Relaxed structures: Sr2MoVO6

In Sr2MoVO6, every V atom was replaced by Ti, Cr, Mn or Nb. Each began in the structure of Sr2MoVO6, and the atoms and the lattice relaxed within its symmetry.

Sr2MoVO6 (P4/mmm), unstable to distortion according to a learned potential, relaxed in LDA (Quantum ESPRESSO):
{"group": "P4/mmm", "cell": {"a": 3.858, "c": 7.685}, "sites": [["Mo", "1b", 0, 0, 0.5], ["O", "2e", 0, 0.5, 0.5], ["O", "2f", 0, 0.5, 0], ["O", "2g", 0, 0, 0.2445], ["Sr", "2h", 0.5, 0.5, 0.2355], ["V", "1a", 0, 0, 0]]}

Sr2MoTiO6 (P4/mmm), unstable to distortion according to a learned potential, relaxed in LDA (Quantum ESPRESSO):
{"group": "P4/mmm", "cell": {"a": 3.876, "c": 7.825}, "sites": [["Mo", "1b", 0, 0, 0.5], ["O", "2e", 0, 0.5, 0.5], ["O", "2f", 0, 0.5, 0], ["O", "2g", 0, 0, 0.2469], ["Sr", "2h", 0.5, 0.5, 0.2384], ["Ti", "1a", 0, 0, 0]]}

Sr2MoNbO6 (P4/mmm), unstable to distortion according to a learned potential, relaxed in LDA (Quantum ESPRESSO):
{"group": "P4/mmm", "cell": {"a": 3.951, "c": 7.919}, "sites": [["Mo", "1b", 0, 0, 0.5], ["Nb", "1a", 0, 0, 0], ["O", "2e", 0, 0.5, 0.5], ["O", "2f", 0, 0.5, 0], ["O", "2g", 0, 0, 0.2478], ["Sr", "2h", 0.5, 0.5, 0.2589]]}

Sr2MoNbO6 (P4/mmm), held on the lattice of Sr2MoVO6, relaxed in LDA (Quantum ESPRESSO):
{"group": "P4/mmm", "cell": {"a": 3.858, "c": 7.686}, "sites": [["Mo", "1b", 0, 0, 0.5], ["Nb", "1a", 0, 0, 0], ["O", "2e", 0, 0.5, 0.5], ["O", "2f", 0, 0.5, 0], ["O", "2g", 0, 0, 0.2486], ["Sr", "2h", 0.5, 0.5, 0.2573]]}
